Relaxed structures: Ta2NbMoCo8

One point defect at a time was put into Ta2NbMoCo8: Co vacancy (site 1 of 4); Ta vacancy (next to 12 Co, 1 Mo and 3 Nb). The perfect cell has 36 atoms. Its lattice was held, and the atoms relaxed.

Ta2NbMoCo8 (P3m1), spin-polarized, relaxed in PBEsol:
{"group": "P3m1", "cell": {"a": 4.68, "c": 7.63}, "sites": [["Co", "1b", "1/3", "2/3", 0.001], ["Co", "1b", "1/3", "2/3", 0.4997], ["Co", "3d", 0.1657, 0.3315, 0.7508], ["Co", "3d", 0.5019, 0.0038, 0.2494], ["Mo", "1c", "2/3", "1/3", 0.9356], ["Nb", "1a", 0, 0, 0.4312], ["Ta", "1a", 0, 0, 0.0579], ["Ta", "1c", "2/3", "1/3", 0.5741]]}

A neutral Co vacancy (site 1 of 4) in Ta2NbMoCo8 (P3m1), 36-atom cell, spin-polarized, relaxed in PBEsol:
35
Lattice="0 0 7.6303 7.0204 -4.0532 0 7.0204 4.0532 0" pbc="T T T"
Mo 4.691 -2.704 0.482
Mo 9.35 -2.704 0.482
Mo 7.02 1.34 0.494
Co 7.02 -2.649 1.903
Co 3.513 -0.669 1.906
Co 10.528 -0.669 1.906
Co 1.162 -0.645 1.907
Co 5.843 -0.647 1.902
Co 8.198 -0.647 1.902
Co 12.879 -0.645 1.907
Co 4.682 1.355 1.904
Co 9.359 1.355 1.904
Ta 2.344 1.345 3.241
Ta 11.696 1.345 3.241
Ta 7.02 1.362 3.232
Co 4.706 2.68 3.831
Co 9.335 2.68 3.831
Co 7.02 -1.254 3.869
Nb 7.02 -4.052 4.323
Nb 4.648 -0.018 4.32
Nb 9.392 -0.018 4.32
Co 5.852 -1.975 5.718
Co 8.188 -1.975 5.718
Co 2.257 -0.001 5.726
Co 11.784 -0.001 5.726
Co 5.903 1.877 5.731
Co 8.138 1.877 5.731
Co 3.493 2.001 5.729
Co 10.547 2.001 5.729
Ta 4.629 -0.005 7.212
Ta 9.411 -0.005 7.212
Ta 7.02 4.05 7.226
Co 7.02 -1.257 7.563
Co 4.713 2.681 7.617
Co 9.328 2.681 7.617

A neutral Ta vacancy (next to 12 Co, 1 Mo and 3 Nb) in Ta2NbMoCo8 (P3m1), 36-atom cell, spin-polarized, relaxed in PBEsol:
{"group": "P31m", "cell": {"a": 8.106, "c": 7.63}, "sites": [["Co", "3c", 0, 0.4975, 0.7499], ["Co", "3c", 0, 0.6589, 0.5], ["Co", "3c", 0, 0.6627, 0.002], ["Co", "3c", 0, 0.8352, 0.2408], ["Co", "6d", 0.1667, 0.3352, 0.7536], ["Co", "6d", 0.1685, 0.6641, 0.2518], ["Mo", "1a", 0, 0, 0.9038], ["Mo", "2b", "1/3", "2/3", 0.927], ["Nb", "3c", 0, 0.2982, 0.4459], ["Ta", "2b", "1/3", "2/3", 0.5629], ["Ta", "3c", 0, 0.3357, 0.0648]]}
